Relaxed structures: Ga5PAs4

In Ga5PAs4, every Ga atom was replaced by Al or In. Each began in the structure of Ga5PAs4, and the atoms and the lattice relaxed within its symmetry.

Ga5PAs4 (R3m), relaxed in PBE+D3(BJ) (SIESTA):
{"group": "R3m", "cell": {"a": 4.007, "c": 49.05}, "sites": [["As", "3a", 0, 0, 0.0511], ["As", "3a", 0, 0, 0.2496], ["As", "3a", 0, 0, 0.6504], ["As", "3a", 0, 0, 0.8488], ["Ga", "3a", 0, 0, 0.0008], ["Ga", "3a", 0, 0, 0.1992], ["Ga", "3a", 0, 0, 0.4016], ["Ga", "3a", 0, 0, 0.6], ["Ga", "3a", 0, 0, 0.7984], ["P", "3a", 0, 0, 0.4501]]}

In5PAs4 (R3m), relaxed in PBE+D3(BJ) (SIESTA):
{"group": "R3m", "cell": {"a": 4.308, "c": 52.77}, "sites": [["As", "3a", 0, 0, 0.1512], ["As", "3a", 0, 0, 0.3497], ["As", "3a", 0, 0, 0.7505], ["As", "3a", 0, 0, 0.949], ["In", "3a", 0, 0, 0.2015], ["In", "3a", 0, 0, 0.4], ["In", "3a", 0, 0, 0.5985], ["In", "3a", 0, 0, 0.8007], ["In", "3a", 0, 0, 0.9992], ["P", "3a", 0, 0, 0.5498]]}
